Zn9Al2Ga (P-1)

Zn9Al2Ga was built from Zn3Al (C2/m) by replacing 33.3% of the Al by Ga in an ordered pattern.

How was it computed?
We optimised the atoms and lattice with plane-wave PBEsol, keeping the symmetry. For comparison we relaxed it with the hybrid HSE06 and the machine-learned potential PET-OMat-S.

Computing times, on virtual CPUs of a shared AMD EPYC server
Method | k-points | One run
PBEsol | 7×6×6 | 2.1 min on 1 CPU
r2SCAN | 7×6×6 | 1.9 min on 1 CPU
HISS | 7×6×6 | 1.8 min on 8 CPUs
HSE06 | 7×6×6 | 1.7 min on 8 CPUs
PET-OMat-S | n/a | under 1 s on 1 CPU
One run is the wall time to compute the 12-atom cell from scratch, at fixed geometry with those k-points, plus any analysis of its bands, orbitals and charges, which differs between methods.

PBEsol: This metal's shear constants change too much with the k-mesh or smearing to give. HSE06 tends to make a metal's bands too wide and its moments too large, so a GGA is often nearer to measurement. The density of states is a broadened average over interpolated bands, and can be 20% or more from the value at the Fermi level itself.

What does the calculation predict?
Formation energy (eV/atom): PBEsol gives 0.027, HSE06 gives 0.035, PET-OMat-S gives 0.017
Volume per atom (Å³): PBEsol gives 14.87, HSE06 gives 15.78, PET-OMat-S gives 15.86
Bulk modulus (GPa): PET-OMat-S gives 61
Density of states within 0.4 eV of E_F (states/eV per atom): PBEsol gives 0.28, HSE06 gives 0.25

It has no band gap in PBEsol. It has none in HISS or HSE06 either.

What is known of its stability?
At 0 K, PET-OMat-S finds no imaginary vibration at the zone centre. In PBEsol it is unstable against its elements.

Where are the atoms?
The crystal is triclinic (P-1). Its primitive cell in POSCAR format:
Zn9Al2Ga
1.0
4.6238 0.0178 -2.8618
4.0591 4.4318 1.5253
0.6595 -4.3569 4.3454
Ga Al Zn
1 2 9
Direct
0.8333 0.6667 0.6667
0.1681 0.332 0.3334
0.4986 0.0014 0.9999
0.9973 0.0057 0.9997
0.3333 0.6667 0.6667
0.6694 0.3277 0.3336
0.2497 0.5007 0.0025
0.5821 0.1759 0.671
0.9239 0.8301 0.3285
0.417 0.8326 0.3309
0.7428 0.5032 0.0049
0.0846 0.1574 0.6623